Relaxed structures: CdIn2O4

Biaxial strain was applied to CdIn2O4 in the (110) plane. Positive strain is tensile. The atoms and the rest of the lattice relaxed, so that the only stress is the imposed one.

CdIn2O4 (Fd-3m), relaxed in PBE (Quantum ESPRESSO):
{"group": "Fd-3m", "origin": 2, "cell": {"a": 9.318}, "sites": [["Cd", "8b", 0.125, 0.125, 0.625], ["In", "16c", 0, 0, 0], ["O", "32e", 0.013, 0.013, 0.237]]}

CdIn2O4 (Fd-3m), -1% biaxial strain in the (110) plane, relaxed in PBE (Quantum ESPRESSO):
{"group": "Imma", "cell": {"a": 6.523, "b": 6.652, "c": 9.225}, "sites": [["Cd", "4e", 0, 0.25, 0.3727], ["In", "4a", 0, 0, 0], ["In", "4d", 0.25, 0.25, 0.75], ["O", "8h", 0, 0.0267, 0.7621], ["O", "8i", 0.2235, 0.25, 0.9884]]}

CdIn2O4 (Fd-3m), -2% biaxial strain in the (110) plane, relaxed in PBE (Quantum ESPRESSO):
{"group": "Imma", "cell": {"a": 6.457, "b": 6.719, "c": 9.132}, "sites": [["Cd", "4e", 0, 0.25, 0.3701], ["In", "4a", 0, 0, 0], ["In", "4d", 0.25, 0.25, 0.75], ["O", "8h", 0, 0.0275, 0.761], ["O", "8i", 0.2228, 0.25, 0.9898]]}

CdIn2O4 (Fd-3m), -3% biaxial strain in the (110) plane, relaxed in PBE (Quantum ESPRESSO):
{"group": "Imma", "cell": {"a": 6.391, "b": 6.789, "c": 9.039}, "sites": [["Cd", "4e", 0, 0.25, 0.3671], ["In", "4a", 0, 0, 0], ["In", "4d", 0.25, 0.25, 0.75], ["O", "8h", 0, 0.0283, 0.7599], ["O", "8i", 0.2222, 0.25, 0.9912]]}

CdIn2O4 (Fd-3m), -3% biaxial strain in the (110) plane, other dimensions held, relaxed in PBE (Quantum ESPRESSO):
{"group": "Imma", "cell": {"a": 6.391, "b": 6.589, "c": 9.039}, "sites": [["Cd", "4e", 0, 0.25, 0.3708], ["In", "4a", 0, 0, 0], ["In", "4d", 0.25, 0.25, 0.75], ["O", "8h", 0, 0.0262, 0.7606], ["O", "8i", 0.2241, 0.25, 0.9899]]}
